Monoclinic Pb2NiVO6 from first principles

The starting structure is that of Pb2CoWO6 (C2/m), with Co replaced by Ni, and W replaced by V.

VASP relaxed the atoms and the lattice in PBE+U, with PBE PAW potentials (O, V_pv, Ni_pv, Pb_d), a 520 eV cutoff, Gaussian smearing of 0.05 eV, U = 3.25 eV on V d, U = 6.2 eV on Ni d and 5×5×3 k-points along the computed cell's own vectors. r2SCAN was run once at that geometry, with no U, from the same starting spins. The spins are collinear and spin–orbit coupling is left out, so no moment has an orbital part. An atom's moment is the part within a sphere round it, so the atoms' moments needn't add up to the cell's. In a test, such moments on V to Ni lay typically 0.2 to 0.4 μB from measured ordered moments. In a test, a search of spin orders like the one below ended with antiparallel spins for three in four known antiferromagnets, and with parallel ones for seven in eight ferromagnets.

Computing times, on virtual CPUs of a shared Intel Xeon server
Method | k-points | Work | Runs | Total CPU time
PBE+U (VASP) | 5×5×3 | 1 cell of 20 atoms, relaxed | 18 | 8.9 h
r2SCAN (VASP) | 5×5×3 | 1 cell of 20 atoms, fixed geometry | 1 | 65 min
A total includes any relaxation, mostly from another method's geometry, and further runs for band edges, spin states, other properties or references, whose cells and meshes can differ.

A machine-learned potential finds that the relaxed structure, once disturbed, distorts and gains about 30 meV per atom or more. In a metal, r2SCAN tends to overstate moments. The PBE+U formation energy is against the pure elements, each relaxed by the same method but with no U on V or Ni. It includes the fitted corrections of Wang et al. (2021) that the Materials Project uses: −0.687 eV for each O, −1.700 eV for each V and −2.541 eV for each Ni. In a test on known compounds, such values lay typically 0.05 eV per atom from measured enthalpies, and over 0.18 in one case of ten. It doesn't show whether the crystal is stable against other compounds.

Property | Method and value
Net spin moment of the 20-atom cell | PBE+U gives 0.00 μB, r2SCAN gives 0.00 μB
Formation energy | PBE+U gives −1.652 eV/atom
Volume | PBE+U gives 12.18 Å³ per atom

In PBE+U the state given has antiparallel spins that cancel, and no gap or one of under 0.1 eV. Its spins started with sizes of 1 μB on Ni. The cell was doubled to hold this order. The crystal was first relaxed from a start with parallel spins, and two other patterns of signs were then tried at that geometry. The lower lay 3 meV per atom of Ni below the first state, so it was relaxed in its turn and is the one given. The first had parallel spins, with a net moment of 3.85 μB for this cell. So small a difference leaves the true order open. The relaxation kept the symmetry of the atoms and their starting spins. Any distortions of under 0.02 Å were then averaged out.

The crystal is monoclinic (C2/m). Its 20-atom cell in JSON:
{"lattice_angstrom": [[4.8017, -2.7775, 0.0193], [4.8017, 2.7775, 0.0193], [3.0961, 0.0, 9.1457]], "species": ["O", "O", "O", "O", "O", "O", "O", "O", "O", "O", "O", "O", "V", "V", "Ni", "Ni", "Pb", "Pb", "Pb", "Pb"], "fractional": [[0.1728, 0.1728, 0.0913], [0.3272, 0.3272, 0.4087], [0.8663, 0.3502, 0.3446], [0.1498, 0.6337, 0.1554], [0.6337, 0.1498, 0.1554], [0.3502, 0.8663, 0.3446], [0.6728, 0.6728, 0.5913], [0.8272, 0.8272, 0.9087], [0.3663, 0.8502, 0.8446], [0.6498, 0.1337, 0.6554], [0.1337, 0.6498, 0.6554], [0.8502, 0.3663, 0.8446], [0.25, 0.25, 0.25], [0.75, 0.75, 0.75], [0.0, 0.0, 0.0], [0.5, 0.5, 0.5], [0.6174, 0.6174, 0.1322], [0.8826, 0.8826, 0.3678], [0.1174, 0.1174, 0.6322], [0.3826, 0.3826, 0.8678]]}

Spin moments in μB, in the same order of atoms:
PBE+U: 0.02 −0.02 −0.02 0.02 0.02 −0.02 −0.02 0.02 0.02 −0.02 −0.02 0.02 0.00 0.00 1.78 −1.78 0.00 0.00 0.00 0.00
r2SCAN: 0.04 −0.04 −0.04 0.04 0.04 −0.04 −0.04 0.04 0.04 −0.04 −0.04 0.04 0.00 0.00 1.66 −1.66 0.00 0.00 0.00 0.00